Relaxed structures: YVS6

Biaxial strain was applied to a sheet of YVS6 in its plane. Positive strain is tensile. Only the atoms relaxed in the strained cells.

A sheet of YVS6, not the ground state, relaxed in PBEsol (GPAW) (doubtful):
8
Lattice="3.3622 0 0 0 5.0128 0 0 0 19.3272" pbc="T T F"
S 0 0.808 6.525
S 0 2.825 6.519
V 1.681 1.817 7.979
S 1.681 4.328 8.741
S 0 1.821 9.679
Y 0 4.32 10.82
S 1.681 3.11 12.579
S 1.681 0.13 12.853

A sheet of YVS6, +1.2% biaxial strain in its plane, relaxed in PBEsol (GPAW):
8
Lattice="3.4027 0 0 0 5.0728 0 0 0 19.3272" pbc="T T F"
S 0 0.819 6.55
S 0 2.836 6.549
V 1.701 1.826 7.998
S 1.701 4.37 8.74
S 0 1.831 9.687
Y 0 4.362 10.797
S 1.701 3.19 12.577
S 1.701 0.155 12.797

A sheet of YVS6, +2.4% biaxial strain in its plane, relaxed in PBEsol (GPAW):
8
Lattice="3.443 0 0 0 5.133 0 0 0 19.3272" pbc="T T F"
S 0 0.815 6.575
S 0 2.831 6.576
V 1.722 1.822 8.016
S 1.722 4.393 8.739
S 0 1.825 9.696
Y 0 4.39 10.775
S 1.722 3.314 12.62
S 1.722 0.228 12.698

A sheet of YVS6, +4.8% biaxial strain in its plane, spin-polarized, relaxed in PBEsol (GPAW):
8
Lattice="3.5237 0 0 0 5.2533 0 0 0 19.3272" pbc="T T F"
S 0 0.845 6.642
S 0 2.864 6.643
V 1.762 1.854 8.048
S 1.762 4.483 8.735
S 0 1.855 9.697
Y 0 4.481 10.726
S 1.762 0.244 12.606
S 1.762 3.453 12.598
